Orthorhombic CdAgAsO4 from first principles

CdAgAsO4 was derived from CaAgPO4 (Cmcm; itself made from CaAgAsO4 by substitution) by replacing Ca by Cd, then replacing P by As.

PBEsol: plane-wave DFT (VASP), gave the structure
HSE06@PBE: hybrid DFT (GPAW), at the PBEsol geometry
MACE-MPA-0: machine-learned potential, relaxed for itself
r2SCAN: meta-GGA DFT (VASP), at the PBEsol geometry

Computing times, on virtual CPUs of a shared server
Method | k-points | One run
PBEsol (VASP) | 5×5×4 | not given
r2SCAN (VASP) | 5×5×4 | not given
HSE06@PBE (GPAW) | 3×3×2 | 3.5 min on 4 CPUs
MACE-MPA-0 | n/a | under 1 s on 1 CPU
One run is the wall time to compute the 14-atom cell from scratch, at fixed geometry with those k-points, plus any analysis of its bands, orbitals and charges, which differs between methods.

The HSE06@PBE k-mesh misses a band edge, which was reached by a step of 0.15 eV along the PBEsol bands.

Orthorhombic, Cmcm (No. 63), with a = 5.749 Å, b = 9.339 Å, c = 6.984 Å
O 8f (0, 0.238, 0.550), 8g (0.262, 0.041, 1/4)
As 4c (0, 0.657, 1/4)
Cd 4a (0, 0, 0)
Ag 4c (0, 0.317, 1/4)

Cd has 6 O at 2.25 to 2.34 Å; Ag has 4 O at 2.22 to 2.50 Å; As has 4 O at 1.70 to 1.74 Å.

Band gap (eV): PBEsol gives 0.07, HSE06@PBE gives 1.77, r2SCAN gives 0.57
Formation energy (eV/atom): PBEsol gives −1.033, MACE-MPA-0 gives −1.139
Volume per atom (Å³): PBEsol gives 13.39, MACE-MPA-0 gives 14.23
Bulk modulus (GPa): MACE-MPA-0 gives 89
Harmonic-mean electron mass (m_e): r2SCAN gives 0.270
Harmonic-mean hole mass (m_e): r2SCAN gives 1.73

At 0 K, PBEsol finds no imaginary vibration at the zone centre.